Relaxed structures: CeAs5

Hydrostatic pressure was applied to CeAs5. The atoms and the lattice relaxed at each pressure.

CeAs5 (P21/m), at 3 GPa, spin-polarized, relaxed in PBEsol:
{"group": "P2_1/m", "cell": {"a": 4.643, "b": 10.009, "c": 5.727, "beta": 111.76}, "sites": [["As", "2e", 0.222, 0.75, 0.9547], ["As", "4f", 0.2593, 0.0627, 0.3909], ["As", "4f", 0.3367, 0.0991, 0.9918], ["Ce", "2e", 0.1481, 0.75, 0.4364]]}

CeAs5 (P21/m), at 4.5 GPa, spin-polarized, relaxed in PBEsol:
{"group": "P2_1/m", "cell": {"a": 4.622, "b": 9.943, "c": 5.694, "beta": 112.08}, "sites": [["As", "2e", 0.2206, 0.75, 0.9572], ["As", "4f", 0.2575, 0.0629, 0.3906], ["As", "4f", 0.335, 0.0992, 0.9903], ["Ce", "2e", 0.1501, 0.75, 0.4393]]}
